Trigonal Sr4VRe2O12 from first principles

The starting structure is that of Ba4CoRe2O12 (R-3m), with Co replaced by V, and Ba replaced by Sr.

Method
VASP relaxed the atoms and the lattice in PBE+U, with PBE PAW potentials (O, V_pv, Sr_sv, Re), a 520 eV cutoff, Gaussian smearing of 0.05 eV, U = 3.25 eV on V d and 5×5×5 k-points along the computed cell's own vectors. r2SCAN was run once at that geometry, with no U, from the same starting spins. The spins are collinear and spin–orbit coupling is left out, so no moment has an orbital part. An atom's moment is the part within a sphere round it, so the atoms' moments needn't add up to the cell's. In a test, such moments on V to Ni lay typically 0.2 to 0.4 μB from measured ordered moments.

Computing times, on virtual CPUs of a shared Intel Xeon server
Method | k-points | Work | Runs | Total CPU time
PBE+U (VASP) | 5×5×5 | 1 cell of 19 atoms, relaxed | 17 | 28 h
r2SCAN (VASP) | 5×5×5 | 1 cell of 19 atoms, fixed geometry | 1 | 16 h
A total includes any relaxation, mostly from another method's geometry, and further runs for band edges, spin states, other properties or references, whose cells and meshes can differ.

In a metal, r2SCAN tends to overstate moments. The PBE+U formation energy is against the pure elements, each relaxed by the same method but with no U on V. It includes the fitted corrections of Wang et al. (2021) that the Materials Project uses: −0.687 eV for each O and −1.700 eV for each V. In a test on known compounds, such values lay typically 0.05 eV per atom from measured enthalpies, and over 0.18 in one case of ten. It doesn't show whether the crystal is stable against other compounds.

Structure
The crystal is trigonal, R-3 (No. 148, hexagonal axes), with a = 5.606 Å, c = 27.133 Å. These and the sites are of the conventional cell, and the computed one has 19 atoms.

Element | Site | Position | Spin moment in PBE+U (μB) | Spin moment in r2SCAN (μB)
O | 18f | 0.1267, 0.3239, 0.1248 | 0.00 | −0.01
O | 18f | 0.3235, 0.2040, 0.0449 | 0.00 | 0.04
V | 3b | 0, 0, 1/2 | 1.72 | 1.72
Sr | 6c | 0, 0, 0.2105 | 0.00 | 0.00
Sr | 6c | 0, 0, 0.3645 | 0.00 | 0.00
Re | 6c | 0, 0, 0.0807 | −0.18 | 0.43

Results
Net spin moment of the 19-atom cell: PBE+U gives 1.38 μB, r2SCAN gives 2.99 μB
Formation energy: PBE+U gives −2.773 eV/atom
Volume: PBE+U gives 12.96 Å³ per atom

In PBE+U the state given has parallel spins, and no gap or one of under 0.1 eV. Its spins started with sizes of 3 μB on V and 1 μB on Re. The crystal was relaxed from a start with parallel spins. No other order was tried, so the true one is left open. While the symmetry was kept, the lowest of these states had partly filled d levels and no gap. So it was relaxed again with no symmetry, which lets the d orbitals fill otherwise. That lowered it by 14 meV per atom, and gave the structure and values here. The orders weren't compared again. Any distortions of under 0.02 Å were then averaged out. The crystal started in the space group R-3m and ended in R-3. That change may belong to this one state at 0 K, and need not be seen in a sample. r2SCAN reached another spin state than PBE+U did.